Crystal record: Tl2Al2Se3S (Pm)

Tl2Al2Se3S was built from RbAlS2 (Immm; itself a constructed crystal) by relaxing it anew from a structure of space group Ama2, then replacing 75% of the S by Se in an ordered pattern, then replacing Rb by Tl.

Method
VASP relaxed the cell in PBEsol, with PBE PAW potentials (Al, S, Se, Tl_d), a 450 eV cutoff, Gaussian smearing of 0.02 eV. That geometry also served for the hybrid HSE06 (VASP). A copy was also relaxed with the machine-learned potential MACE-MPA-0.

Computing times, on virtual CPUs of a shared Intel Xeon server
Method | k-points | One run
PBEsol (VASP) | 4×4×4 | 2.3 min on 1 CPU
mBEEF (VASP) | 4×4×4 | 4.1 min on 1 CPU
r2SCAN (VASP) | 4×4×4 | 3 min on 2 CPUs
TPSSh (VASP) | 2×2×2 | 2.5 min on 2 CPUs
HSE06 (VASP) | 2×2×2 | 3.1 min on 2 CPUs
MACE-MPA-0 | n/a | under 1 s on 1 CPU
One run is the wall time to compute the 8-atom cell from scratch, at fixed geometry with those k-points, plus any analysis of its bands, orbitals and charges, which differs between methods.

A machine-learned potential finds that this structure, once disturbed, distorts and gains at least 23 meV per atom. Relaxed with PBEsol (GPAW) in place of PBEsol (VASP), this cell has proportions that differ by 2%, so its geometry is uncertain. Spin-orbit coupling is left out of the properties listed below, though the crystal holds Tl. The formation energy's elemental references include the S8 molecule. Optical values are for the mean permittivity over polarisations, from direct transitions, broadened by 0.1 eV or more, and lack excitons, local fields and phonons. They have a k-mesh of their own (6×6×6), which can leave them a few per cent off. For HSE06 they come from the transitions of PBEsol, all moved by the difference between the direct gaps, which can jump by a few tenths of an eV where that gap changes its k-point or its bands. The onset of absorption is not the band gap. In tests on known crystals, it was typically 23% too low in PBEsol and 8% too low in r2SCAN, but 9% too high with the hybrid HSE06.

Structure
The crystal is monoclinic (Pm). Its primitive cell in fractional coordinates:
a, b, c = 5.951, 6.935, 6.937 Å; α, β, γ = 124.47°, 90°, 90°
Al 0.9968 0.3883 0.3856
Al 0.5032 0.3883 0.3856
Se 0.25 0.693 0.4633
Se 0.75 0.4398 0.6836
Se 0.25 0.0639 0.2294
S 0.75 0.3091 0.1022
Tl 0.25 0.2285 0.853
Tl 0.75 0.8216 0.2298

Stability
At 0 K, PBEsol finds almost no stiffness against one strain.

Properties
Band gap (eV): PBEsol gives 1.68, HSE06 gives 2.56
Formation energy (eV/atom): PBEsol gives −0.679, MACE-MPA-0 gives −0.763
Volume per atom (Å³): PBEsol gives 29.50, MACE-MPA-0 gives 32.52
Onset of strong absorption (10 per μm), in eV: PBEsol gives 2.68, HSE06 gives 3.57

In PBEsol the gap is indirect; the valence edge is mainly Se p; the conduction edge is mainly Tl p and Al s. LDA in the program GPAW has no result, as its relaxation didn't settle in 14 steps.